Crystal record: WMoB4 (P-6m2)

The starting structure is that of WB2 (P6_3/mmc), with 1/2 of the W replaced by Mo in one ordered arrangement.

How was it computed?
The geometry is from PBE (Quantum ESPRESSO, 50 Ry cutoff) under symmetry constraints. Values from the machine-learned potential PET-OMAD-S follow a separate relaxation.

Computing times, on virtual CPUs of a shared server
Method | k-points | One run
PBE (Quantum ESPRESSO) | 13×13×3 | 66 s on 6 CPUs
r2SCAN (Quantum ESPRESSO) | 13×13×3 | 5 min on 8 CPUs
PET-OMAD-S | n/a | under 1 s on 1 CPU
One run is the wall time to compute the 12-atom cell from scratch, at fixed geometry with those k-points, plus any analysis of its bands, orbitals and charges, which differs between methods.

The density of states is a broadened average over interpolated bands, and can be 20% or more from the value at the Fermi level itself.

Where are the atoms?
The crystal is hexagonal (P-6m2). Its primitive cell in extended XYZ format, in Å:
12
Lattice="3.0178 0 0 -1.5089 2.6135 0 0 0 13.9997" pbc="T T T"
B 0 0 3.812
B 0 1.742 3.172
B 1.509 0.871 0
B 0 0 10.187
B 0 1.742 0
B 0 1.742 10.827
B 0 0 7
B 1.509 0.871 7
Mo 0 0 12.411
Mo 0 0 1.588
W 0 1.742 5.388
W 0 1.742 8.612

What does the calculation predict?
Formation energy (eV/atom): PBE gives −0.387, PET-OMAD-S gives −0.431
Bulk modulus (GPa): PET-OMAD-S gives 300
Density of states within 0.4 eV of E_F (states/eV per atom): PBE gives 0.27

What is known of its stability?
At 0 K, PET-OMAD-S finds no imaginary vibration in a supercell of 48 atoms.